Relaxed structures: LiFeMoO4Cl

In LiFeMoO4Cl, one Fe atom in 4 was replaced by Ga, Ag or In. All runs used one cell of 32 atoms, in which the atoms and the lattice relaxed.

LiFeMoO4Cl (P21/m), spin-polarized, relaxed in r2SCAN:
{"group": "P2_1/m", "cell": {"a": 5.057, "b": 6.838, "c": 7.026, "beta": 91.7}, "sites": [["Cl", "2e", 0.1895, 0.25, 0.7745], ["Fe", "2e", 0.3187, 0.75, 0.251], ["Li", "2a", 0, 0, 0], ["Mo", "2e", 0.4985, 0.25, 0.2381], ["O", "2e", 0.2467, 0.75, 0.9321], ["O", "2e", 0.3546, 0.75, 0.5349], ["O", "4f", 0.2969, 0.0371, 0.2081]]}

LiFeMoO4Cl (P21/m), spin-polarized, relaxed in PBEsol:
{"group": "P2_1/m", "cell": {"a": 4.977, "b": 6.853, "c": 6.899, "beta": 92.14}, "sites": [["Cl", "2e", 0.1975, 0.25, 0.7748], ["Fe", "2e", 0.3072, 0.75, 0.2483], ["Li", "2a", 0, 0, 0], ["Mo", "2e", 0.4997, 0.25, 0.2398], ["O", "2e", 0.2493, 0.75, 0.9418], ["O", "2e", 0.3417, 0.75, 0.529], ["O", "4f", 0.2954, 0.0369, 0.2138]]}

LiFeMoO4Cl (P21/m), spin-polarized, relaxed in r2SCANh:
{"group": "P2_1/m", "cell": {"a": 5.05, "b": 6.838, "c": 7.045, "beta": 91.75}, "sites": [["Cl", "2e", 0.1883, 0.25, 0.7735], ["Fe", "2e", 0.3189, 0.75, 0.2509], ["Li", "2a", 0, 0, 0], ["Mo", "2e", 0.4995, 0.25, 0.2373], ["O", "2e", 0.2469, 0.75, 0.9314], ["O", "2e", 0.3542, 0.75, 0.5376], ["O", "4f", 0.2982, 0.0387, 0.2067]]}

LiFeMoO4Cl (P21/m), spin-polarized, relaxed in HSE06:
{"group": "P2_1/m", "cell": {"a": 5.078, "b": 6.865, "c": 7.11, "beta": 91.88}, "sites": [["Cl", "2e", 0.1845, 0.25, 0.7761], ["Fe", "2e", 0.3224, 0.75, 0.2521], ["Li", "2a", 0, 0, 0], ["Mo", "2e", 0.499, 0.25, 0.2372], ["O", "2e", 0.2501, 0.75, 0.9286], ["O", "2e", 0.358, 0.75, 0.5398], ["O", "4f", 0.3006, 0.0395, 0.2061]]}

Ga substituting for Fe in LiFeMoO4Cl (P21/m), 1 in 4, spin-polarized, relaxed in r2SCAN:
32
Lattice="4.7951 0 6.9324 -5.0488 6.8319 -0.0182 -5.0488 -6.8319 -0.0182" pbc="T T T"
O -6.329 -1.715 0.417
O -1.28 -1.701 0.435
O -8.677 -0.212 1.444
O -3.628 -3.204 1.463
O -3.62 -0.245 1.461
O -3.62 3.661 1.461
Ga -3.493 -5.124 1.649
Mo -7.656 -1.703 1.624
Mo -2.608 -1.713 1.642
Cl -6.149 1.708 1.555
Cl -0.964 1.708 1.618
Fe -3.482 1.708 1.753
O -1.878 -1.696 3.222
O -1.878 5.112 3.222
O -3.484 -5.124 3.554
O -3.438 1.708 3.716
Fe -1.761 -1.699 5.181
Mo 2.295 1.708 5.196
Fe -1.761 5.115 5.181
Cl -4.262 -1.679 5.35
Mo -2.683 1.708 5.288
O -1.724 -3.7 5.405
Cl 0.787 -1.737 5.368
O 3.325 0.284 5.423
O -1.648 0.268 5.458
O -1.648 3.148 5.458
O 1.019 1.708 6.44
O -4.001 1.708 6.578
Li -0.287 -3.383 6.911
Li -0.215 -0.013 6.909
Li 4.762 -0.033 6.929
Li -0.215 3.429 6.909

Ga substituting for Fe in LiFeMoO4Cl (P21/m), 1 in 4, spin-polarized, relaxed in PBEsol:
32
Lattice="4.7376 0 6.8628 -5.0028 6.8277 -0.0079 -5.0028 -6.8277 -0.0079" pbc="T T T"
O -6.272 -1.705 0.402
O -1.27 -1.709 0.41
O -3.611 -3.196 1.466
O -8.613 -0.218 1.458
O -3.582 -0.24 1.473
O -3.582 3.654 1.473
Ga -3.46 -5.121 1.648
Mo -7.584 -1.703 1.632
Mo -2.582 -1.711 1.639
Cl -6.086 1.707 1.552
Cl -0.98 1.707 1.578
Fe -3.458 1.707 1.707
O -1.855 -1.706 3.229
O -1.855 5.12 3.229
O -3.489 -5.121 3.555
O -3.424 1.707 3.629
Fe -1.701 -1.708 5.151
Mo -2.682 1.707 5.216
Mo 2.258 1.707 5.178
Fe -1.701 5.122 5.151
Cl -4.216 -1.685 5.325
Cl 0.787 -1.729 5.333
O -1.731 -3.676 5.367
O -1.667 0.254 5.387
O 3.272 0.262 5.375
O -1.667 3.16 5.387
O 0.984 1.707 6.442
O -3.998 1.707 6.507
Li -0.283 -3.402 6.843
Li -0.241 -0.009 6.846
Li -0.241 3.423 6.846
Li 4.72 -0.012 6.851

Ga substituting for Fe in LiFeMoO4Cl (P21/m), 1 in 4, spin-polarized, relaxed in HSE06:
32
Lattice="4.7902 0 7.0225 -5.0784 6.8544 0.0057 -5.0784 -6.8544 0.0057" pbc="T T T"
Li -5.122 -3.363 0.027
Li -0.044 -0.064 0.021
Li -5.041 -0.027 0.016
Li -5.041 3.454 0.016
O -6.386 -1.695 0.46
O -1.307 -1.732 0.454
O -3.638 -3.209 1.47
O -3.593 -0.256 1.467
O -8.717 -0.218 1.476
O -3.593 3.683 1.467
Cl -6.12 1.714 1.624
Cl -0.925 1.714 1.617
Ga -3.491 -5.141 1.725
Mo -7.689 -1.692 1.671
Mo -2.61 -1.735 1.665
Fe -3.491 1.714 1.782
O -1.936 -1.763 3.259
O -1.936 5.19 3.259
O -3.49 -5.141 3.661
O -3.435 1.714 3.823
Fe -1.848 -1.703 5.263
Mo 2.272 1.714 5.283
Fe -1.848 5.131 5.263
Mo -2.73 1.714 5.397
O -1.796 -3.725 5.533
Cl -4.361 -1.68 5.464
Cl 0.717 -1.747 5.458
O 3.283 0.298 5.528
O -1.716 0.286 5.601
O -1.716 3.141 5.601
O 0.988 1.714 6.486
O -4.009 1.714 6.653

Ag substituting for Fe in LiFeMoO4Cl (P21/m), 1 in 4, spin-polarized, relaxed in r2SCAN:
32
Lattice="4.7571 0 7.0851 -5.0663 6.9537 0.0212 -5.0663 -6.9537 0.0212" pbc="T T T"
Li -5.116 -0.069 0.11
Li -5.116 3.546 0.11
O -6.332 -1.732 0.481
O -1.265 -1.745 0.46
O -3.659 -3.028 1.386
O -8.726 -0.449 1.407
Cl -1.09 1.738 1.442
O -3.573 -0.232 1.487
O -3.573 3.709 1.487
Mo -7.644 -1.781 1.714
Mo -2.578 -1.696 1.693
Cl -5.931 1.738 1.721
Fe -3.491 1.738 1.759
Ag -3.452 -5.215 1.893
O -1.94 -1.763 3.334
O -1.94 5.24 3.334
O -3.309 1.738 3.687
O 1.432 1.738 4.091
Fe -1.883 -1.749 5.335
Fe -1.883 5.226 5.335
Cl 0.691 -1.702 5.445
Mo -2.745 1.738 5.354
Cl -4.375 -1.775 5.466
O 3.295 0.239 5.631
Mo 2.299 1.738 5.556
O -1.771 -3.716 5.652
O -1.787 0.255 5.654
O -1.787 3.222 5.654
O -4.15 1.738 6.388
O 0.999 1.738 6.792
Li -0.271 -3.459 7.08
Li -5.337 -0.018 7.101

Ag substituting for Fe in LiFeMoO4Cl (P21/m), 1 in 4, spin-polarized, relaxed in PBEsol:
32
Lattice="4.6946 0 7.005 -5.0154 6.9441 0.0315 -5.0154 -6.9441 0.0315" pbc="T T T"
Li -5.059 -0.029 0.087
Li -5.059 3.501 0.087
O -1.27 -1.746 0.437
O -6.285 -1.726 0.469
O -3.647 -3.02 1.426
Cl -1.088 1.736 1.411
O -8.663 -0.452 1.458
O -3.547 -0.219 1.507
O -3.547 3.691 1.507
Mo -7.572 -1.785 1.732
Mo -2.556 -1.687 1.7
Cl -5.896 1.736 1.7
Fe -3.459 1.736 1.737
Ag -3.422 -5.208 1.84
O -1.901 -1.74 3.347
O -1.901 5.212 3.347
O -3.288 1.736 3.648
O 1.414 1.736 4.001
Fe -1.861 -1.745 5.299
Mo -2.725 1.736 5.312
Fe -1.861 5.217 5.299
Cl -4.323 -1.767 5.45
Cl 0.693 -1.705 5.418
Mo 2.26 1.736 5.485
O -1.772 -3.698 5.592
O -1.771 0.243 5.591
O 3.243 0.226 5.561
O -1.771 3.229 5.591
O -4.142 1.736 6.355
O 0.939 1.736 6.705
Li -0.262 -3.493 6.979
Li -5.278 0.021 7.01

Ag substituting for Fe in LiFeMoO4Cl (P21/m), 1 in 4, spin-polarized, relaxed in r2SCANh:
32
Lattice="4.7679 0 7.12 -5.0723 6.9282 0.0176 -5.0723 -6.9282 0.0176" pbc="T T T"
Li -5.115 -0.084 0.081
Li -5.115 3.548 0.081
O -6.328 -1.724 0.516
O -1.256 -1.74 0.499
O -3.654 -3.014 1.369
O -8.727 -0.45 1.386
O -3.568 -0.199 1.503
Cl -1.106 1.732 1.479
O -3.568 3.663 1.503
Mo -7.653 -1.776 1.706
Mo -2.581 -1.688 1.689
Cl -5.908 1.732 1.757
Fe -3.493 1.732 1.761
Ag -3.452 -5.196 1.913
O -1.957 -1.78 3.31
O -1.957 5.244 3.31
O -3.309 1.732 3.679
O 1.453 1.732 4.127
Fe -1.886 -1.743 5.346
Fe -1.886 5.207 5.346
Mo -2.767 1.732 5.36
Cl -4.389 -1.793 5.513
Cl 0.684 -1.671 5.495
Mo 2.305 1.732 5.593
O -1.765 -3.723 5.699
O -1.808 0.275 5.685
O 3.307 0.259 5.681
O -1.808 3.189 5.685
O -4.166 1.732 6.39
O 1.013 1.732 6.844
Li -0.247 -3.43 7.08
Li -5.319 -0.034 7.097

Ag substituting for Fe in LiFeMoO4Cl (P21/m), 1 in 4, spin-polarized, relaxed in HSE06:
32
Lattice="4.7841 0 7.1935 -5.1034 6.9472 0.0271 -5.1034 -6.9472 0.0271" pbc="T T T"
Li -5.164 -0.105 0.11
Li -5.164 3.579 0.11
O -1.286 -1.764 0.54
O -6.389 -1.709 0.567
O -3.683 -3.022 1.387
O -8.786 -0.452 1.414
O -3.574 -0.203 1.526
Cl -1.104 1.737 1.485
O -3.574 3.677 1.526
Mo -7.713 -1.771 1.741
Mo -2.61 -1.702 1.714
Cl -5.917 1.737 1.741
Fe -3.493 1.737 1.777
Ag -3.462 -5.21 2
O -2.003 -1.801 3.335
O -2.003 5.275 3.335
O -3.315 1.737 3.704
O 1.485 1.737 4.218
Fe -1.924 -1.751 5.392
Mo -2.796 1.737 5.39
Fe -1.924 5.224 5.392
Cl -4.447 -1.807 5.611
Cl 0.656 -1.667 5.584
O -1.85 0.28 5.727
Mo 2.327 1.737 5.682
O -1.85 3.193 5.727
O -1.786 -3.734 5.793
O 3.317 0.26 5.766
O -4.193 1.737 6.407
O 1.047 1.737 6.931
Li -0.242 -3.45 7.153
Li -5.345 -0.024 7.18

In substituting for Fe in LiFeMoO4Cl (P21/m), 1 in 4, spin-polarized, relaxed in r2SCAN:
32
Lattice="4.8136 0 7.0319 -5.0807 6.9262 -0.0097 -5.0807 -6.9262 -0.0097" pbc="T T T"
O -6.367 -1.746 0.435
O -1.286 -1.717 0.445
O -3.679 -3.106 1.419
O -8.76 -0.357 1.409
O -3.609 -0.214 1.486
O -3.609 3.677 1.486
Cl -6.107 1.732 1.648
Cl -1.014 1.732 1.556
In -3.54 -5.195 1.726
Mo -7.682 -1.783 1.658
Mo -2.602 -1.68 1.667
Fe -3.517 1.732 1.791
O -1.911 -1.718 3.273
O -1.911 5.181 3.273
O -3.385 1.732 3.746
O -3.56 -5.195 3.809
Fe -1.821 -1.716 5.257
Mo -2.69 1.732 5.345
Fe -1.821 5.179 5.257
Cl -4.32 -1.754 5.412
Cl 0.76 -1.709 5.422
Mo 2.322 1.732 5.393
O -1.749 -3.739 5.536
O 3.331 0.276 5.546
O -1.69 0.269 5.576
O -1.69 3.194 5.576
O -4.051 1.732 6.563
O 1.037 1.732 6.627
Li -0.282 -3.345 6.944
Li -0.282 6.809 6.944
Li -0.227 -0.026 7.019
Li -0.227 3.49 7.019

In substituting for Fe in LiFeMoO4Cl (P21/m), 1 in 4, spin-polarized, relaxed in PBEsol:
32
Lattice="4.7559 0 6.9595 -5.0329 6.9195 -0.0007 -5.0329 -6.9195 -0.0007" pbc="T T T"
O -6.304 -1.734 0.423
O -1.271 -1.726 0.424
O -3.662 -3.098 1.432
O -8.695 -0.362 1.431
O -3.564 -0.209 1.493
Cl -1.028 1.73 1.5
O -3.564 3.669 1.493
Cl -6.035 1.73 1.64
In -3.505 -5.19 1.724
Mo -7.605 -1.78 1.666
Mo -2.573 -1.679 1.667
Fe -3.498 1.73 1.748
O -1.89 -1.722 3.283
O -1.89 5.182 3.283
O -3.367 1.73 3.656
O -3.571 -5.19 3.805
Fe -1.774 -1.726 5.227
Fe -1.774 5.185 5.227
Mo -2.683 1.73 5.27
Cl -4.276 -1.752 5.381
Cl 0.757 -1.707 5.382
Mo 2.286 1.73 5.366
O -1.754 -3.713 5.489
O -1.701 0.255 5.502
O 3.278 0.253 5.49
O -1.701 3.205 5.502
O -4.045 1.73 6.489
O 1 1.73 6.614
Li -0.27 -3.372 6.872
Li -5.303 -0.087 6.872
Li -0.25 -0.03 6.952
Li -0.25 3.489 6.952

In substituting for Fe in LiFeMoO4Cl (P21/m), 1 in 4, spin-polarized, relaxed in r2SCANh:
32
Lattice="4.8063 0 7.0542 -5.0803 6.9116 -0.0047 -5.0803 -6.9116 -0.0047" pbc="T T T"
Li -5.04 -0.038 0.013
Li -5.04 3.494 0.013
O -6.363 -1.731 0.443
O -1.283 -1.725 0.448
O -3.67 -3.106 1.396
O -8.751 -0.35 1.391
O -3.601 -0.219 1.494
O -3.601 3.674 1.494
Cl -1.005 1.728 1.565
Mo -7.676 -1.77 1.658
Mo -2.596 -1.686 1.663
Cl -6.097 1.728 1.661
In -3.536 -5.184 1.752
Fe -3.513 1.728 1.791
O -1.922 -1.743 3.269
O -1.922 5.199 3.269
O -3.555 -5.184 3.837
O -3.388 1.728 3.794
Fe -1.828 -1.71 5.271
Fe -1.828 5.166 5.271
Cl -4.337 -1.748 5.433
Cl 0.743 -1.707 5.437
Mo -2.703 1.728 5.379
Mo 2.311 1.728 5.415
O -1.763 -3.737 5.569
O -1.704 0.279 5.612
O 3.318 0.281 5.573
O -1.704 3.176 5.612
O -4.041 1.728 6.586
O 1.027 1.728 6.633
Li -0.3 -3.322 6.987
Li -0.3 6.777 6.987

In substituting for Fe in LiFeMoO4Cl (P21/m), 1 in 4, spin-polarized, relaxed in HSE06:
32
Lattice="4.8239 0 7.1586 -5.1331 6.9682 0.0185 -5.1331 -6.9682 0.0185" pbc="T T T"
Li -5.115 -0.029 0.026
Li -5.115 3.513 0.026
O -6.437 -1.756 0.536
O -1.304 -1.728 0.517
O -3.694 -3.065 1.411
O -8.827 -0.419 1.429
O -3.605 -0.221 1.485
Cl -1.008 1.742 1.546
O -3.605 3.705 1.485
Mo -7.76 -1.801 1.713
Mo -2.627 -1.683 1.694
Cl -6.037 1.742 1.709
In -3.52 -5.226 1.847
Fe -3.514 1.742 1.817
O -2.016 -1.765 3.314
O -2.016 5.249 3.314
O -3.367 1.742 3.864
O -3.594 -5.226 4.016
Fe -1.935 -1.732 5.368
Fe -1.935 5.216 5.368
Cl 0.672 -1.718 5.546
Mo -2.753 1.742 5.474
Mo 2.325 1.742 5.546
Cl -4.461 -1.766 5.564
O -1.827 -3.752 5.713
O -1.789 0.269 5.74
O 3.306 0.268 5.695
O -1.789 3.215 5.74
O -4.088 1.742 6.629
O 1.028 1.742 6.733
Li -0.337 -3.351 7.133
Li -0.337 6.835 7.133
